Relaxed structures: Zr2ZnAl

In Zr2ZnAl, one Al atom in 8 was replaced by Ga or Pb. All runs used one cell of 32 atoms, in which the atoms and the lattice relaxed.

Zr2ZnAl (I4/mmm), relaxed in r2SCAN:
{"group": "I4/mmm", "cell": {"a": 4.35, "c": 7.949}, "sites": [["Al", "2b", 0, 0, 0.5], ["Zn", "2a", 0, 0, 0], ["Zr", "4d", 0, 0.5, 0.25]]}

Zr2ZnAl (I4/mmm), relaxed in PBEsol:
{"group": "I4/mmm", "cell": {"a": 4.279, "c": 7.986}, "sites": [["Al", "2b", 0, 0, 0.5], ["Zn", "2a", 0, 0, 0], ["Zr", "4d", 0, 0.5, 0.25]]}

Zr2ZnAl (I4/mmm), relaxed in r2SCAN+rVV10:
{"group": "I4/mmm", "cell": {"a": 4.337, "c": 7.933}, "sites": [["Al", "2b", 0, 0, 0.5], ["Zn", "2a", 0, 0, 0], ["Zr", "4d", 0, 0.5, 0.25]]}

Zr2ZnAl (I4/mmm), relaxed in HSE06:
{"group": "I4/mmm", "cell": {"a": 4.363, "c": 7.931}, "sites": [["Al", "2b", 0, 0, 0.5], ["Zn", "2a", 0, 0, 0], ["Zr", "4d", 0, 0.5, 0.25]]}

Zr2ZnAl (I4/mmm), relaxed in HISS:
{"group": "I4/mmm", "cell": {"a": 4.37, "c": 7.889}, "sites": [["Al", "2b", 0, 0, 0.5], ["Zn", "2a", 0, 0, 0], ["Zr", "4d", 0, 0.5, 0.25]]}

Ga substituting for Al in Zr2ZnAl (I4/mmm), 1 in 8, relaxed in r2SCAN:
{"group": "I4/mmm", "cell": {"a": 8.706, "c": 15.844}, "sites": [["Al", "2b", 0, 0, 0.5], ["Al", "4c", 0, 0.5, 0], ["Al", "8f", 0.25, 0.25, 0.25], ["Ga", "2a", 0, 0, 0], ["Zn", "4d", 0, 0.5, 0.25], ["Zn", "4e", 0, 0, 0.2497], ["Zn", "8h", 0.2464, 0.2464, 0.5], ["Zr", "16n", 0, 0.2487, 0.1239], ["Zr", "16n", 0, 0.2505, 0.3745]]}

Ga substituting for Al in Zr2ZnAl (I4/mmm), 1 in 8, relaxed in PBEsol:
{"group": "I4/mmm", "cell": {"a": 8.573, "c": 15.881}, "sites": [["Al", "2b", 0, 0, 0.5], ["Al", "4c", 0, 0.5, 0], ["Al", "8f", 0.25, 0.25, 0.25], ["Ga", "2a", 0, 0, 0], ["Zn", "4d", 0, 0.5, 0.25], ["Zn", "4e", 0, 0, 0.2496], ["Zn", "8h", 0.2468, 0.2468, 0.5], ["Zr", "16n", 0, 0.2488, 0.1239], ["Zr", "16n", 0, 0.2505, 0.3746]]}

Ga substituting for Al in Zr2ZnAl (I4/mmm), 1 in 8, relaxed in r2SCAN+rVV10:
{"group": "I4/mmm", "cell": {"a": 8.682, "c": 15.796}, "sites": [["Al", "2b", 0, 0, 0.5], ["Al", "4c", 0, 0.5, 0], ["Al", "8f", 0.25, 0.25, 0.25], ["Ga", "2a", 0, 0, 0], ["Zn", "4d", 0, 0.5, 0.25], ["Zn", "4e", 0, 0, 0.2497], ["Zn", "8h", 0.2465, 0.2465, 0.5], ["Zr", "16n", 0, 0.2486, 0.1238], ["Zr", "16n", 0, 0.2505, 0.3745]]}

Ga substituting for Al in Zr2ZnAl (I4/mmm), 1 in 8, relaxed in HSE06:
{"group": "I4/mmm", "cell": {"a": 8.727, "c": 15.824}, "sites": [["Al", "2b", 0, 0, 0.5], ["Al", "4c", 0, 0.5, 0], ["Al", "8f", 0.25, 0.25, 0.25], ["Ga", "2a", 0, 0, 0], ["Zn", "4d", 0, 0.5, 0.25], ["Zn", "4e", 0, 0, 0.2497], ["Zn", "8h", 0.2472, 0.2472, 0.5], ["Zr", "16n", 0, 0.2488, 0.1241], ["Zr", "16n", 0, 0.2503, 0.3746]]}

Ga substituting for Al in Zr2ZnAl (I4/mmm), 1 in 8, relaxed in HISS:
{"group": "I4/mmm", "cell": {"a": 8.739, "c": 15.743}, "sites": [["Al", "2b", 0, 0, 0.5], ["Al", "4c", 0, 0.5, 0], ["Al", "8f", 0.25, 0.25, 0.25], ["Ga", "2a", 0, 0, 0], ["Zn", "4d", 0, 0.5, 0.25], ["Zn", "4e", 0, 0, 0.2498], ["Zn", "8h", 0.247, 0.247, 0.5], ["Zr", "16n", 0, 0.2486, 0.124], ["Zr", "16n", 0, 0.2502, 0.3746]]}

Pb substituting for Al in Zr2ZnAl (I4/mmm), 1 in 8, relaxed in r2SCAN:
{"group": "I4/mmm", "cell": {"a": 8.701, "c": 16.121}, "sites": [["Al", "2b", 0, 0, 0.5], ["Al", "4c", 0, 0.5, 0], ["Al", "8f", 0.25, 0.25, 0.25], ["Pb", "2a", 0, 0, 0], ["Zn", "4d", 0, 0.5, 0.25], ["Zn", "4e", 0, 0, 0.2495], ["Zn", "8h", 0.2431, 0.2431, 0.5], ["Zr", "16n", 0, 0.2497, 0.3746], ["Zr", "16n", 0, 0.2539, 0.1275]]}

Pb substituting for Al in Zr2ZnAl (I4/mmm), 1 in 8, relaxed in PBEsol:
{"group": "I4/mmm", "cell": {"a": 8.568, "c": 16.157}, "sites": [["Al", "2b", 0, 0, 0.5], ["Al", "4c", 0, 0.5, 0], ["Al", "8f", 0.25, 0.25, 0.25], ["Pb", "2a", 0, 0, 0], ["Zn", "4d", 0, 0.5, 0.25], ["Zn", "4e", 0, 0, 0.2494], ["Zn", "8h", 0.2435, 0.2435, 0.5], ["Zr", "16n", 0, 0.2498, 0.3746], ["Zr", "16n", 0, 0.254, 0.1277]]}

Pb substituting for Al in Zr2ZnAl (I4/mmm), 1 in 8, relaxed in r2SCAN+rVV10:
{"group": "I4/mmm", "cell": {"a": 8.676, "c": 16.068}, "sites": [["Al", "2b", 0, 0, 0.5], ["Al", "4c", 0, 0.5, 0], ["Al", "8f", 0.25, 0.25, 0.25], ["Pb", "2a", 0, 0, 0], ["Zn", "4d", 0, 0.5, 0.25], ["Zn", "4e", 0, 0, 0.2496], ["Zn", "8h", 0.2433, 0.2433, 0.5], ["Zr", "16n", 0, 0.2497, 0.3746], ["Zr", "16n", 0, 0.2539, 0.1275]]}

Pb substituting for Al in Zr2ZnAl (I4/mmm), 1 in 8, relaxed in HSE06:
{"group": "I4/mmm", "cell": {"a": 8.722, "c": 16.089}, "sites": [["Al", "2b", 0, 0, 0.5], ["Al", "4c", 0, 0.5, 0], ["Al", "8f", 0.25, 0.25, 0.25], ["Pb", "2a", 0, 0, 0], ["Zn", "4d", 0, 0.5, 0.25], ["Zn", "4e", 0, 0, 0.2497], ["Zn", "8h", 0.244, 0.244, 0.5], ["Zr", "16n", 0, 0.2499, 0.3747], ["Zr", "16n", 0, 0.2537, 0.1275]]}

Pb substituting for Al in Zr2ZnAl (I4/mmm), 1 in 8, relaxed in HISS:
{"group": "I4/mmm", "cell": {"a": 8.726, "c": 16.038}, "sites": [["Al", "2b", 0, 0, 0.5], ["Al", "4c", 0, 0.5, 0], ["Al", "8f", 0.25, 0.25, 0.25], ["Pb", "2a", 0, 0, 0], ["Zn", "4d", 0, 0.5, 0.25], ["Zn", "4e", 0, 0, 0.2498], ["Zn", "8h", 0.244, 0.244, 0.5], ["Zr", "16n", 0, 0.25, 0.3748], ["Zr", "16n", 0, 0.2534, 0.1275]]}
